Crystal record: Ti5Mo3Al4N4 (P3m1)

The starting structure is that of Ti2AlN (P6_3/mmc), with 3/8 of the Ti replaced by Mo in one ordered arrangement.

The geometry is from r2SCAN (our DFT code, 500 eV cutoff) under symmetry constraints. Values from PBEsol (our DFT code), the machine-learned potential PET-OMat-S and the hybrid HSE06 (our DFT code) follow a separate relaxation.

Computing times, on virtual CPUs of a shared Intel Xeon server
Method | k-points | One run
r2SCAN (our DFT code) | 12×12×1 | 2.1 min on 1 CPU
r2SCAN (VASP) | 12×12×1 | not given
PBEsol (our DFT code) | 12×12×1 | 94 s on 1 CPU
rMS-RPBEl (VASP) | 12×12×1 | not given
r2SCAN (our DFT code, second run) | 12×12×1 | 77 s on 1 CPU
HSE06 (our DFT code) | 11×11×1 | 2.5 min on 4 CPUs
PET-OMat-S | n/a | under 1 s on 1 CPU
One run is the wall time to compute the 16-atom cell from scratch, at fixed geometry with those k-points, plus any analysis of its bands, orbitals and charges, which differs between methods.

HSE06 tends to make a metal's bands too wide and its moments too large, so a GGA is often nearer to measurement. The density of states is a broadened average over interpolated bands, and can be 20% or more from the value at the Fermi level itself.

The crystal is trigonal (P3m1). Its primitive cell in POSCAR format:
Ti5Mo3Al4N4
1.0
2.9698 0 0
-1.4849 2.5719 0
0 0 27.1771
N Al Ti Mo
4 4 5 3
Direct
0 0 0.0013
0 0 0.2511
0 0 0.4998
0 0 0.7514
0.3333 0.6667 0.3747
0.6667 0.3333 0.1254
0.3333 0.6667 0.8755
0.6667 0.3333 0.6257
0.3333 0.6667 0.0435
0.6667 0.3333 0.2926
0.6667 0.3333 0.4568
0.3333 0.6667 0.543
0.6667 0.3333 0.7936
0.3333 0.6667 0.2052
0.6667 0.3333 0.9551
0.3333 0.6667 0.7053

Property | Method and value
Formation energy (eV/atom) | r2SCAN gives −0.923, PBEsol gives −0.945, PET-OMat-S gives −0.900, HSE06 gives −0.883
Bulk modulus (GPa) | PBEsol gives 178, PET-OMat-S gives 165
Density of states within 0.4 eV of E_F (states/eV per atom) | r2SCAN gives 0.52, PBEsol gives 0.54, HSE06 gives 0.39
Shear modulus (GPa) | PBEsol gives 120, PET-OMat-S gives 105

At 0 K, PBEsol finds no imaginary vibration at the zone centre.